Relaxed structures: BiSb3SeTe5

One point defect at a time was put into BiSb3SeTe5: Sb vacancy (site 3 of 3); Sb-on-Te antisite (site 3 of 5); Se-on-Te antisite (site 4 of 5). The perfect cell has 30 atoms. Its lattice was held, and the atoms relaxed.

BiSb3SeTe5 (Cm), relaxed in r2SCAN+D3(BJ):
{"group": "Cm", "cell": {"a": 7.393, "b": 4.269, "c": 20.545, "beta": 96.89}, "sites": [["Bi", "2a", 0.1976, 0, 0.5938], ["Sb", "2a", 0.2026, 0.5, 0.1056], ["Sb", "2a", 0.2974, 0.5, 0.3938], ["Sb", "2a", 0.3041, 0, 0.911], ["Se", "2a", 0.3922, 0, 0.175], ["Te", "2a", 0.0033, 0, 0.0091], ["Te", "2a", 0.1031, 0, 0.3114], ["Te", "2a", 0.109, 0.5, 0.8273], ["Te", "2a", 0.3937, 0.5, 0.6812], ["Te", "2a", 0.4969, 0, 0.4918]]}

A neutral Sb vacancy (site 3 of 3) in BiSb3SeTe5 (Cm), 30-atom cell, relaxed in r2SCAN+D3(BJ):
29
Lattice="6.4028 -3.6967 0 -6.4028 -3.6967 0 0 2.4645 -20.397" pbc="T T T"
Te -6.274 -1.231 -20.186
Te -2.264 -1.231 -20.186
Te 2.134 -1.301 -20.136
Sb -2.071 -3.731 -18.338
Sb 2.134 -3.634 -18.345
Sb -0.064 -0.034 -18.338
Se -4.269 -2.795 -16.918
Se -0.167 -2.378 -16.838
Se 4.436 -2.378 -16.838
Te 0.036 -4.91 -14.064
Te -2.17 -1.213 -14.064
Te 2.134 -1.247 -14.064
Sb -2.137 -3.699 -12.376
Sb 2.134 -3.692 -12.365
Sb 0.003 -0.002 -12.376
Te -4.269 -2.463 -10.372
Te -0.025 -2.46 -10.358
Te 4.294 -2.46 -10.358
Bi 2.134 -1.243 -8.264
Bi 0.002 -4.931 -8.233
Bi -2.136 -1.234 -8.233
Te -2.153 -3.713 -6.464
Te 0.019 -0.016 -6.464
Te 2.134 -3.675 -6.448
Te -0.053 -2.456 -3.419
Te 4.321 -2.456 -3.419
Te -4.269 -2.354 -3.372
Sb -0.013 -4.883 -1.924
Sb -2.121 -1.186 -1.924

A neutral Sb vacancy (site 3 of 3) in BiSb3SeTe5 (Cm), 30-atom cell, relaxed in PBE+D3(BJ):
29
Lattice="6.3942 -3.6917 0 -6.3942 -3.6917 0 0 2.4611 -19.7194" pbc="T T T"
Te -6.352 -1.25 -19.528
Te -2.174 -1.25 -19.528
Te 2.131 -1.229 -19.517
Sb -2.091 -3.724 -17.669
Sb 2.131 -3.663 -17.66
Sb -0.041 -0.032 -17.669
Se -4.263 -2.518 -16.152
Se -0.024 -2.452 -16.134
Se 4.286 -2.452 -16.134
Te 0.014 -4.907 -13.769
Te -2.146 -1.215 -13.769
Te 2.131 -1.209 -13.781
Sb -2.128 -3.685 -12.058
Sb -0.003 0.006 -12.058
Sb 2.131 -3.683 -12.047
Te -0.01 -2.454 -10.001
Te 4.273 -2.454 -10.001
Te -4.263 -2.433 -10.011
Bi 0.01 -4.919 -7.906
Bi -2.141 -1.228 -7.906
Bi 2.131 -1.234 -7.875
Te -2.124 -3.695 -6.06
Te -0.007 -0.003 -6.06
Te 2.131 -3.684 -6.045
Te -4.263 -2.478 -3.499
Te 0.035 -2.44 -3.436
Te 4.227 -2.44 -3.436
Sb 0.017 -4.938 -1.929
Sb -2.149 -1.247 -1.929

A neutral Sb-on-Te antisite (site 3 of 5) in BiSb3SeTe5 (Cm), 30-atom cell, relaxed in r2SCAN+D3(BJ):
30
Lattice="6.4028 -3.6967 0 -6.4028 -3.6967 0 0 2.4645 -20.397" pbc="T T T"
Te 0.002 -4.918 -20.206
Te -2.136 -1.222 -20.206
Sb 2.134 -1.227 -20.175
Sb -2.273 -3.76 -18.261
Sb 2.134 -3.515 -18.268
Sb 0.139 -0.063 -18.261
Se -4.269 -2.609 -16.788
Se 0.107 -2.392 -16.8
Se 4.161 -2.392 -16.8
Te 0.002 -4.935 -14.1
Te -2.137 -1.239 -14.1
Te 2.134 -1.243 -14.083
Sb -2.139 -3.709 -12.407
Sb 2.134 -3.701 -12.404
Sb 0.005 -0.013 -12.407
Te -4.269 -2.478 -10.397
Te 0.004 -2.474 -10.399
Te 4.265 -2.474 -10.399
Bi -0.001 -4.943 -8.298
Bi -2.134 -1.246 -8.298
Bi 2.134 -1.247 -8.313
Te -2.137 -3.713 -6.517
Te 2.134 -3.71 -6.518
Te 0.003 -0.016 -6.517
Te 0.02 -2.464 -3.469
Te 4.249 -2.464 -3.469
Te -4.269 -2.434 -3.463
Sb 2.134 -1.208 -1.753
Sb -0.006 -4.911 -1.738
Sb -2.129 -1.214 -1.738

A neutral Sb-on-Te antisite (site 3 of 5) in BiSb3SeTe5 (Cm), 30-atom cell, relaxed in PBE+D3(BJ):
30
Lattice="6.3942 -3.6917 0 -6.3942 -3.6917 0 0 2.4611 -19.7194" pbc="T T T"
Te 0.005 -4.919 -19.522
Te -2.136 -1.227 -19.522
Sb 2.131 -1.228 -19.525
Sb -2.211 -3.752 -17.618
Sb 2.131 -3.596 -17.611
Sb 0.08 -0.06 -17.618
Se -4.263 -2.524 -16.129
Se 0.046 -2.436 -16.129
Se 4.217 -2.436 -16.129
Te 2.131 -1.222 -13.763
Te 0.001 -4.921 -13.749
Te -2.133 -1.229 -13.749
Sb -2.133 -3.692 -12.049
Sb 2.131 -3.687 -12.05
Sb 0.001 0 -12.049
Te -4.263 -2.461 -10.04
Te 0.002 -2.462 -10.04
Te 4.261 -2.462 -10.04
Bi -0.001 -4.921 -7.957
Bi -2.13 -1.23 -7.957
Bi 2.131 -1.234 -7.966
Te -2.136 -3.692 -6.144
Te 2.131 -3.7 -6.13
Te 0.004 -0.001 -6.144
Te 0.012 -2.459 -3.498
Te 4.25 -2.459 -3.498
Te -4.263 -2.444 -3.487
Sb 0.02 -4.901 -1.751
Sb 2.131 -1.269 -1.754
Sb -2.152 -1.21 -1.751

A neutral Se-on-Te antisite (site 4 of 5) in BiSb3SeTe5 (Cm), 30-atom cell, relaxed in r2SCAN+D3(BJ):
30
Lattice="6.4028 -3.6967 0 -6.4028 -3.6967 0 0 2.4645 -20.397" pbc="T T T"
Te 0.001 -4.927 -20.201
Te -2.135 -1.231 -20.201
Te 2.134 -1.231 -20.159
Sb -2.157 -3.707 -18.208
Sb 2.134 -3.667 -18.208
Sb 0.023 -0.01 -18.208
Se -4.269 -2.504 -16.793
Se 0.035 -2.441 -16.794
Se 4.234 -2.441 -16.794
Te 0 -4.931 -14.086
Te -2.135 -1.235 -14.086
Se 2.134 -1.237 -13.844
Sb -2.178 -3.724 -12.417
Sb 2.134 -3.649 -12.415
Sb 0.044 -0.027 -12.417
Te -0.026 -2.479 -10.419
Te 4.294 -2.479 -10.419
Te -4.269 -2.441 -10.415
Bi 0 -4.929 -8.32
Bi -2.135 -1.232 -8.32
Bi 2.134 -1.237 -8.338
Te -2.145 -3.701 -6.544
Te 2.134 -3.687 -6.531
Te 0.01 -0.004 -6.544
Te -4.269 -2.466 -3.499
Te -0.004 -2.464 -3.501
Te 4.273 -2.464 -3.501
Sb -0.018 -4.937 -1.79
Sb -2.116 -1.241 -1.79
Sb 2.134 -1.21 -1.793

A neutral Se-on-Te antisite (site 4 of 5) in BiSb3SeTe5 (Cm), 30-atom cell, relaxed in PBE+D3(BJ):
30
Lattice="6.3942 -3.6917 0 -6.3942 -3.6917 0 0 2.4611 -19.7194" pbc="T T T"
Te 0.001 -4.921 -19.526
Te -2.132 -1.229 -19.526
Te 2.131 -1.229 -19.506
Sb -2.137 -3.692 -17.559
Sb 2.131 -3.682 -17.558
Sb 0.005 0 -17.559
Se -4.263 -2.484 -16.123
Se 0.022 -2.444 -16.123
Se 4.241 -2.444 -16.123
Te 0.001 -4.927 -13.733
Te -2.132 -1.236 -13.733
Se 2.131 -1.235 -13.514
Sb -2.177 -3.72 -12.057
Sb 2.131 -3.642 -12.054
Sb 0.046 -0.029 -12.057
Te -0.029 -2.479 -10.066
Te 4.291 -2.479 -10.066
Te -4.263 -2.431 -10.068
Bi 0 -4.923 -7.981
Bi -2.132 -1.231 -7.981
Bi 2.131 -1.232 -8.01
Te -2.142 -3.695 -6.183
Te 2.131 -3.677 -6.174
Te 0.011 -0.004 -6.183
Te -4.263 -2.46 -3.513
Te -0.001 -2.466 -3.515
Te 4.264 -2.466 -3.515
Sb -0.007 -4.925 -1.787
Sb -2.125 -1.233 -1.787
Sb 2.131 -1.221 -1.79
